Magnetic moments of La3V4Ir4 (I-43m)

The starting structure is that of Sr3Ir4Ga4 (I-43m), with Ga replaced by V, and Sr replaced by La.

Method
VASP relaxed the atoms and the lattice in PBE, with PBE PAW potentials (V_pv, La, Ir), a 520 eV cutoff, Gaussian smearing of 0.1 eV and 5×5×5 k-points along the computed cell's own vectors. The spins are collinear and spin–orbit coupling is left out, so no moment has an orbital part. An atom's moment is the part within a sphere round it, so the atoms' moments needn't add up to the cell's.

Computing times, on virtual CPUs of a shared Intel Xeon server
Method | k-points | Work | Runs | Total CPU time
PBE (VASP) | 5×5×5 | 1 cell of 11 atoms, relaxed | 6 | 5.6 h
A total includes any relaxation, mostly from another method's geometry, and further runs for band edges, spin states, other properties or references, whose cells and meshes can differ.

The PBE formation energy is against the pure elements, each relaxed by the same method, and has no fitted corrections. In a test on known compounds, such values lay typically 0.05 eV per atom from measured enthalpies, and over 0.18 in one case of ten. It doesn't show whether the crystal is stable against other compounds.

Results
Net spin moment of the 11-atom cell: PBE gives 0.00 μB
Formation energy: PBE gives −0.374 eV/atom
Volume: PBE gives 21.01 Å³ per atom

In PBE the state given has no atom with a moment of 0.1 μB or more, and no gap or one of under 0.1 eV. Its spins started with sizes of 2.5 μB on V. The crystal was first relaxed from a start with parallel spins, and two other patterns of signs were then tried at that geometry. Both ended with much the same moments as the first. An order that wasn't tried may lie lower. The relaxation kept the symmetry of the atoms and their starting spins. Any distortions of under 0.02 Å were then averaged out.

Structure
The crystal is cubic, I-43m (No. 217), with a = 7.732 Å. These and the sites are of the conventional cell, and the computed one has 11 atoms.

Element | Site | Position | Spin moment in PBE (μB)
V | 8c | 0.1430, 0.1430, 0.1430 | 0.00
La | 6b | 0, 0, 1/2 | 0.00
Ir | 8c | 0.3231, 0.3231, 0.3231 | 0.00